Relaxed structures: Sc2IrAl

One point defect at a time was put into Sc2IrAl: Al vacancy; Sc vacancy; Ir vacancy. The perfect cell has 32 atoms. Its lattice was held, and the atoms relaxed.

Sc2IrAl (Fm-3m), relaxed in r2SCAN+SOC:
{"group": "Fm-3m", "cell": {"a": 6.568}, "sites": [["Al", "4b", 0, 0, 0.5], ["Ir", "4a", 0, 0, 0], ["Sc", "8c", 0.25, 0.25, 0.25]]}

A neutral Al vacancy in Sc2IrAl (Fm-3m), 32-atom cell, relaxed in r2SCAN:
{"group": "Fm-3m", "cell": {"a": 13.138}, "sites": [["Al", "4a", 0, 0, 0], ["Al", "24d", 0, 0.25, 0.25], ["Ir", "8c", 0.25, 0.25, 0.25], ["Ir", "24e", 0, 0, 0.247], ["Sc", "32f", 0.1198, 0.1198, 0.3802], ["Sc", "32f", 0.1266, 0.1266, 0.1266]]}

A neutral Al vacancy in Sc2IrAl (Fm-3m), 32-atom cell, relaxed in PBEsol:
{"group": "Fm-3m", "cell": {"a": 13.045}, "sites": [["Al", "4a", 0, 0, 0], ["Al", "24d", 0, 0.25, 0.25], ["Ir", "8c", 0.25, 0.25, 0.25], ["Ir", "24e", 0, 0, 0.2467], ["Sc", "32f", 0.1195, 0.1195, 0.3805], ["Sc", "32f", 0.1265, 0.1265, 0.1265]]}

A neutral Al vacancy in Sc2IrAl (Fm-3m), 32-atom cell, relaxed in r2SCAN+SOC:
{"group": "Fm-3m", "cell": {"a": 13.135}, "sites": [["Al", "4a", 0, 0, 0], ["Al", "24d", 0, 0.25, 0.25], ["Ir", "8c", 0.25, 0.25, 0.25], ["Ir", "24e", 0, 0, 0.2468], ["Sc", "32f", 0.1197, 0.1197, 0.3802], ["Sc", "32f", 0.1265, 0.1265, 0.1265]]}

A neutral Sc vacancy in Sc2IrAl (Fm-3m), 32-atom cell, relaxed in r2SCAN:
{"group": "F-43m", "cell": {"a": 13.138}, "sites": [["Al", "16e", 0.0788, 0.0788, 0.9212], ["Al", "16e", 0.1292, 0.3708, 0.1292], ["Ir", "16e", 0.1209, 0.1209, 0.1209], ["Ir", "16e", 0.1225, 0.1225, 0.6225], ["Sc", "4b", 0, 0, 0.5], ["Sc", "4c", 0.25, 0.25, 0.25], ["Sc", "4d", 0.25, 0.25, 0.75], ["Sc", "24f", 0, 0, 0.2589], ["Sc", "24g", 0.0139, 0.25, 0.75]]}

A neutral Sc vacancy in Sc2IrAl (Fm-3m), 32-atom cell, relaxed in PBEsol:
{"group": "F-43m", "cell": {"a": 13.045}, "sites": [["Al", "16e", 0.0808, 0.0808, 0.9192], ["Al", "16e", 0.1295, 0.1295, 0.3705], ["Ir", "16e", 0.1215, 0.1215, 0.1215], ["Ir", "16e", 0.1224, 0.1224, 0.6224], ["Sc", "4b", 0, 0, 0.5], ["Sc", "4c", 0.25, 0.25, 0.25], ["Sc", "4d", 0.25, 0.25, 0.75], ["Sc", "24f", 0, 0, 0.2588], ["Sc", "24g", 0.0136, 0.25, 0.75]]}

A neutral Sc vacancy in Sc2IrAl (Fm-3m), 32-atom cell, relaxed in r2SCAN+SOC:
{"group": "F-43m", "cell": {"a": 13.135}, "sites": [["Al", "16e", 0.0787, 0.0787, 0.9213], ["Al", "16e", 0.1291, 0.1291, 0.3709], ["Ir", "16e", 0.1209, 0.1209, 0.1209], ["Ir", "16e", 0.1223, 0.1223, 0.6223], ["Sc", "4b", 0, 0, 0.5], ["Sc", "4c", 0.25, 0.25, 0.25], ["Sc", "4d", 0.25, 0.25, 0.75], ["Sc", "24f", 0, 0, 0.2589], ["Sc", "24g", 0.0139, 0.25, 0.75]]}

A neutral Ir vacancy in Sc2IrAl (Fm-3m), 32-atom cell, relaxed in r2SCAN:
{"group": "Fm-3m", "cell": {"a": 13.138}, "sites": [["Al", "8c", 0.25, 0.25, 0.25], ["Al", "24e", 0, 0, 0.2522], ["Ir", "4b", 0, 0, 0.5], ["Ir", "24d", 0, 0.25, 0.25], ["Sc", "32f", 0.123, 0.123, 0.123], ["Sc", "32f", 0.1262, 0.1262, 0.3738]]}

A neutral Ir vacancy in Sc2IrAl (Fm-3m), 32-atom cell, relaxed in PBEsol:
{"group": "Fm-3m", "cell": {"a": 13.045}, "sites": [["Al", "8c", 0.25, 0.25, 0.25], ["Al", "24e", 0, 0, 0.2528], ["Ir", "4b", 0, 0, 0.5], ["Ir", "24d", 0, 0.25, 0.25], ["Sc", "32f", 0.1228, 0.1228, 0.1228], ["Sc", "32f", 0.1264, 0.1264, 0.3736]]}

A neutral Ir vacancy in Sc2IrAl (Fm-3m), 32-atom cell, relaxed in r2SCAN+SOC:
{"group": "Fm-3m", "cell": {"a": 13.135}, "sites": [["Al", "8c", 0.25, 0.25, 0.25], ["Al", "24e", 0, 0, 0.2523], ["Ir", "4b", 0, 0, 0.5], ["Ir", "24d", 0, 0.25, 0.25], ["Sc", "32f", 0.1229, 0.1229, 0.1229], ["Sc", "32f", 0.1263, 0.1263, 0.3737]]}
